Tetragonal Mg5STe4 from first principles

Mg5STe4 was built from Zn5STe4 (I-4; itself made from ZnTe by substitution) by replacing Zn by Mg.

r2SCAN: meta-GGA DFT (our DFT code), gave the structure
HSE06: hybrid DFT (our DFT code), relaxed for itself
PBEsol: plane-wave DFT (our DFT code), relaxed for itself

Computing times, on virtual CPUs of a shared AMD EPYC server
Method | k-points | One run
r2SCAN (our DFT code) | 5×5×5 | 79 s on 1 CPU
PBEsol (our DFT code) | 5×5×5 | 44 s on 1 CPU
r2SCAN+rVV10 (our DFT code) | 5×5×5 | 40 s on 1 CPU
DD-PBE0 (VASP) | 3×3×3 | not given
HSE06 (our DFT code) | 3×3×3 | 40 s on 2 CPUs
One run is the wall time to compute the 10-atom cell from scratch, at fixed geometry with those k-points, plus any analysis of its bands, orbitals and charges, which differs between methods. One run of DD-PBE0 (VASP) leaves out the run for its permittivity. Semilocal runs correct the energies, forces and stresses of HSE06 (our DFT code) for a coarse k-mesh, and a single run's time leaves them out.

Spin-orbit coupling is left out of the properties listed below, though the crystal holds Te. The formation energy's elemental references include the S8 molecule. The HSE06 k-mesh is coarse, which can put its gap about 0.05 eV off.

Property | Method and value
Band gap (eV) | r2SCAN gives 3.05, HSE06 gives 3.25, PBEsol gives 2.31
Formation energy (eV/atom) | r2SCAN gives −1.163, HSE06 gives −1.131, PBEsol gives −0.931
Volume per atom (Å³) | r2SCAN gives 31.20, HSE06 gives 31.16, PBEsol gives 30.83
Mean static permittivity | r2SCAN gives 7.3, PBEsol gives 8.0
Bulk modulus (GPa) | HSE06 gives 41, PBEsol gives 40
Harmonic-mean electron mass (m_e) | r2SCAN gives 0.206, HSE06 gives 0.195, PBEsol gives 0.177

In r2SCAN the gap is direct; the valence edge is mainly Te p; the conduction edge is mainly Mg s and Te s.

At 0 K, r2SCAN finds no imaginary vibration at the zone centre.

data_Mg5STe4
_symmetry_space_group_name_H-M 'I-4'
_symmetry_Int_Tables_number 82
_cell_length_a 9.954
_cell_length_b 9.954
_cell_length_c 6.298
_cell_angle_alpha 90
_cell_angle_beta 90
_cell_angle_gamma 90
loop_
_atom_site_label
_atom_site_fract_x
_atom_site_fract_y
_atom_site_fract_z
S1 0 0.5 0.25
Mg1 0.0911 0.3156 0.0255
Mg2 0 0 0.5
Te1 0.2061 0.1018 0.2487